Relaxed structures: Y3Cu4Si2

Films of Y3Cu4Si2 were cut with (001) or (110) faces. Each has the bulk's composition, and bare surfaces. Indices refer to the conventional cell of the ordered crystal (C2/m). The in-plane lattice was held at the bulk's, and all atoms relaxed.

Y3Cu4Si2 (C2/m), relaxed in r2SCAN+SOC (our DFT code):
{"group": "C2/m", "cell": {"a": 10.375, "b": 4.124, "c": 8.161, "beta": 107.87}, "sites": [["Cu", "4i", 0.0565, 0, 0.3857], ["Cu", "4i", 0.2187, 0.5, 0.0598], ["Si", "4i", 0.1095, 0.5, 0.2781], ["Y", "2a", 0, 0, 0], ["Y", "4i", 0.165, 0.5, 0.6652]]}

Y3Cu4Si2 (C2/m), relaxed in LDA (CP2K):
{"group": "C2/m", "cell": {"a": 10.148, "b": 4.067, "c": 8.015, "beta": 108.81}, "sites": [["Cu", "4i", 0.0607, 0, 0.39], ["Cu", "4i", 0.2174, 0.5, 0.0586], ["Si", "4i", 0.1118, 0.5, 0.2803], ["Y", "2a", 0, 0, 0], ["Y", "4i", 0.1635, 0.5, 0.6684]]}

The (001) surface of Y3Cu4Si2 (C2/m), 7.7 Å film, relaxed in r2SCAN+SOC (our DFT code):
9
Lattice="5.5824 0.0171 0 -1.535 3.8277 0 0 0 18.9561" pbc="T T F"
Cu 1.853 2.965 6.713
Y 4.607 1.847 7.019
Si 1.819 0.729 7.162
Cu 0.34 0.136 8.937
Y 1.612 2.868 9.478
Cu 4.419 1.772 10.019
Si 2.94 1.179 11.794
Y 0.153 0.061 11.937
Cu 1.372 2.772 12.243

The (001) surface of Y3Cu4Si2 (C2/m), 7.7 Å film, relaxed in LDA (CP2K):
9
Lattice="5.466 0.001 0 -1.5139 3.775 0 0 0 18.9561" pbc="T T F"
Cu 1.892 2.95 6.779
Y 4.556 1.827 7.059
Si 1.818 0.729 7.213
Cu 0.34 0.136 8.949
Y 1.57 2.821 9.478
Cu 4.315 1.73 10.008
Si 2.837 1.138 11.743
Y 0.099 0.04 11.897
Cu 1.249 2.692 12.177

The (110) surface of Y3Cu4Si2 (C2/m), 7.6 Å film, relaxed in r2SCAN (our DFT code):
18
Lattice="8.1625 0.0463 0 -1.6243 5.3401 0 0 0 19.7255" pbc="T T F"
Si 4.398 4.667 6.733
Y 1.589 4.809 6.938
Cu 6.559 3.968 7.079
Cu 3.239 2.527 7.643
Y 0.064 1.409 7.862
Cu 5.311 1.244 8.075
Cu -0.324 4.188 9.094
Si 1.843 3.243 9.511
Y 4.872 4.089 9.541
Y 3.318 0.835 10.185
Si 6.347 1.681 10.214
Cu 0.352 0.69 10.632
Cu 2.879 3.68 11.651
Y -0.036 3.469 11.863
Cu 4.951 2.397 12.082
Cu 1.631 0.956 12.647
Y 6.601 0.115 12.788
Si 3.792 0.256 12.992

The (110) surface of Y3Cu4Si2 (C2/m), 7.6 Å film, relaxed in PBEsol (our DFT code):
18
Lattice="8.089 -0.0003 0 -1.6398 5.2676 0 0 0 19.7255" pbc="T T F"
Si 4.246 4.556 6.826
Y 1.449 4.687 6.991
Cu 6.338 3.656 7.201
Cu 3.138 2.473 7.657
Y 0.077 1.284 7.801
Cu 5.265 1.28 8.03
Cu -0.421 4 9.171
Si 1.744 3.05 9.572
Y 4.742 4.065 9.629
Y 3.347 0.737 10.096
Si 6.345 1.753 10.154
Cu 0.421 0.803 10.555
Cu 2.824 3.523 11.696
Y -0.077 3.519 11.925
Cu 4.951 2.33 12.068
Cu 1.751 1.146 12.525
Y 6.64 0.115 12.735
Si 3.843 0.247 12.899

The (110) surface of Y3Cu4Si2 (C2/m), 7.6 Å film, relaxed in r2SCAN+SOC (our DFT code):
18
Lattice="8.1603 0.0468 0 -1.6236 5.3412 0 0 0 19.7255" pbc="T T F"
Si 4.396 4.671 6.732
Y 1.587 4.814 6.938
Cu 6.558 3.974 7.078
Cu 3.238 2.529 7.643
Y 0.061 1.412 7.864
Cu 5.308 1.244 8.076
Cu -0.322 4.193 9.092
Si 1.844 3.248 9.508
Y 4.873 4.088 9.539
Y 3.315 0.838 10.186
Si 6.344 1.678 10.217
Cu 0.35 0.686 10.633
Cu 2.88 3.682 11.65
Y -0.033 3.466 11.861
Cu 4.95 2.396 12.083
Cu 1.63 0.952 12.648
Y 6.601 0.112 12.788
Si 3.792 0.254 12.993

The (110) surface of Y3Cu4Si2 (C2/m), 7.6 Å film, relaxed in LDA (CP2K):
18
Lattice="8.0158 -0.0093 0 -1.6308 5.2169 0 0 0 19.7255" pbc="T T F"
Si 4.197 4.502 6.851
Y 1.419 4.649 7.027
Cu 6.281 3.623 7.226
Cu 3.093 2.444 7.674
Y 0.061 1.279 7.818
Cu 5.209 1.267 8.047
Cu -0.42 3.97 9.184
Si 1.727 3.024 9.568
Y 4.697 4.015 9.63
Y 3.314 0.731 10.095
Si 6.283 1.721 10.158
Cu 0.415 0.785 10.541
Cu 2.801 3.479 11.678
Y -0.066 3.476 11.907
Cu 4.917 2.302 12.051
Cu 1.73 1.122 12.5
Y 6.591 0.097 12.698
Si 3.813 0.243 12.874
